Relaxed structures: FeCo3PtNi3

In FeCo3PtNi3, one Fe atom in 4 was replaced by Al, Mn or Zn. All runs used one cell of 32 atoms, in which the atoms and the lattice relaxed.

FeCo3PtNi3 (R-3m), spin-polarized, relaxed in r2SCAN:
{"group": "R-3m", "cell": {"a": 5.054, "c": 12.48}, "sites": [["Co", "9d", 0, 0.5, 0.5], ["Fe", "3a", 0, 0, 0], ["Ni", "9e", 0, 0.5, 0], ["Pt", "3b", 0, 0, 0.5]]}

Al substituting for Fe in FeCo3PtNi3 (R-3m), 1 in 4, spin-polarized, relaxed in r2SCAN:
{"group": "R-3m", "cell": {"a": 10.11, "c": 12.497}, "sites": [["Al", "3a", 0, 0, 0], ["Co", "18g", 0, 0.2498, 0.5], ["Co", "18h", 0.0845, 0.1689, 0.1689], ["Fe", "9e", 0, 0.5, 0], ["Ni", "18f", 0, 0.251, 0], ["Ni", "18h", 0.0832, 0.1665, 0.6662], ["Pt", "3b", 0, 0, 0.5], ["Pt", "9d", 0, 0.5, 0.5]]}

Al substituting for Fe in FeCo3PtNi3 (R-3m), 1 in 4, spin-polarized, relaxed in PBEsol:
{"group": "R-3m", "cell": {"a": 10.044, "c": 12.314}, "sites": [["Al", "3a", 0, 0, 0], ["Co", "18g", 0, 0.2499, 0.5], ["Co", "18h", 0.0844, 0.1689, 0.1697], ["Fe", "9e", 0, 0.5, 0], ["Ni", "18f", 0, 0.2514, 0], ["Ni", "18h", 0.0834, 0.1668, 0.6661], ["Pt", "3b", 0, 0, 0.5], ["Pt", "9d", 0, 0.5, 0.5]]}

Mn substituting for Fe in FeCo3PtNi3 (R-3m), 1 in 4, spin-polarized, relaxed in r2SCAN:
{"group": "R-3m", "cell": {"a": 10.117, "c": 12.519}, "sites": [["Co", "18g", 0, 0.2498, 0.5], ["Co", "18h", 0.0845, 0.169, 0.1694], ["Fe", "9e", 0, 0.5, 0], ["Mn", "3a", 0, 0, 0], ["Ni", "18f", 0, 0.2519, 0], ["Ni", "18h", 0.0832, 0.1664, 0.6661], ["Pt", "3b", 0, 0, 0.5], ["Pt", "9d", 0, 0.5, 0.5]]}

Mn substituting for Fe in FeCo3PtNi3 (R-3m), 1 in 4, spin-polarized, relaxed in PBEsol:
{"group": "R-3m", "cell": {"a": 10.05, "c": 12.321}, "sites": [["Co", "18g", 0, 0.2499, 0.5], ["Co", "18h", 0.0843, 0.1686, 0.1694], ["Fe", "9e", 0, 0.5, 0], ["Mn", "3a", 0, 0, 0], ["Ni", "18f", 0, 0.2512, 0], ["Ni", "18h", 0.0835, 0.167, 0.6662], ["Pt", "3b", 0, 0, 0.5], ["Pt", "9d", 0, 0.5, 0.5]]}

Zn substituting for Fe in FeCo3PtNi3 (R-3m), 1 in 4, spin-polarized, relaxed in r2SCAN:
{"group": "R-3m", "cell": {"a": 10.113, "c": 12.493}, "sites": [["Co", "18g", 0, 0.2498, 0.5], ["Co", "18h", 0.0854, 0.1707, 0.1683], ["Fe", "9e", 0, 0.5, 0], ["Ni", "18f", 0, 0.2518, 0], ["Ni", "18h", 0.0831, 0.1662, 0.6664], ["Pt", "3b", 0, 0, 0.5], ["Pt", "9d", 0, 0.5, 0.5], ["Zn", "3a", 0, 0, 0]]}

Zn substituting for Fe in FeCo3PtNi3 (R-3m), 1 in 4, spin-polarized, relaxed in PBEsol:
{"group": "R-3m", "cell": {"a": 10.045, "c": 12.315}, "sites": [["Co", "18g", 0, 0.2499, 0.5], ["Co", "18h", 0.0848, 0.1695, 0.1696], ["Fe", "9e", 0, 0.5, 0], ["Ni", "18f", 0, 0.2519, 0], ["Ni", "18h", 0.0834, 0.1668, 0.6662], ["Pt", "3b", 0, 0, 0.5], ["Pt", "9d", 0, 0.5, 0.5], ["Zn", "3a", 0, 0, 0]]}
